Crystal record: PdZrMoSe6 (Cm)

The starting structure is that of Ta2PdS6 (C2/m), with Ta replaced by equal parts of Zr and Mo and S replaced by Se in one ordered arrangement.

How was it computed?
We optimised the atoms and lattice with plane-wave r2SCAN+D3(BJ) in our DFT code, keeping the symmetry. We then ran the hybrid HSE06+D3(BJ) (our DFT code) and the hybrid HSEsol (our DFT code) on the result. For comparison we relaxed it with rVV10 (our DFT code).

Computing times, on virtual CPUs of a shared AMD EPYC server
Method | k-points | One run
r2SCAN+D3(BJ) (our DFT code) | 9×9×9 | 3.9 min on 4 CPUs
r2SCAN+D3(BJ) (VASP) | 9×9×9 | not given
rVV10 (our DFT code) | 9×9×9 | 2.7 min on 2 CPUs
MS1 (VASP) | 9×9×9 | not given
r2SCAN (our DFT code) | 9×9×9 | 3.6 min on 2 CPUs
HSE06+D3(BJ) (our DFT code) | 9×9×9 | 3.5 min on 16 CPUs
HSEsol (our DFT code) | 9×9×9 | 2.7 min on 16 CPUs
One run is the wall time to compute the 9-atom cell from scratch, at fixed geometry with those k-points, plus any analysis of its bands, orbitals and charges, which differs between methods.

HSE06+D3(BJ) tends to make a metal's bands too wide and its moments too large, so a GGA is often nearer to measurement. HSEsol tends to make a metal's bands too wide and its moments too large, so a GGA is often nearer to measurement. HSEsol is HSE06's screened hybrid on PBEsol in place of PBE. The density of states is a broadened average over interpolated bands, and can be 20% or more from the value at the Fermi level itself.

Where are the atoms?
The crystal is monoclinic (Cm). Its primitive cell in POSCAR format:
PdZrMoSe6
1.0
0 -3.4116 0
-6.1605 1.7058 -0.0838
-1.6184 1.7058 -9.42
Se Zr Mo Pd
6 1 1 1
Direct
0.6512 0.7743 0.5281
0.0078 0.7753 0.2402
0.0001 0.237 0.7632
0.3339 0.2218 0.4461
0.7841 0.6786 0.8897
0.2219 0.3137 0.1301
0.3184 0.9243 0.7124
0.6776 0.0695 0.2858
0.005 0.0055 0.0045

What does the calculation predict?
Property | Method and value
Formation energy (eV/atom) | r2SCAN+D3(BJ) gives −0.756, rVV10 gives −0.613
Volume per atom (Å³) | r2SCAN+D3(BJ) gives 21.95, rVV10 gives 22.90
Density of states at E_F (states/eV per atom) | r2SCAN+D3(BJ) gives 0.23, HSE06+D3(BJ) gives 0.16, rVV10 gives 0.29, HSEsol gives 0.16

It has no band gap in r2SCAN+D3(BJ), and the states at the Fermi level are mainly Se p and Mo d. It has none in HSE06+D3(BJ) or HSEsol either.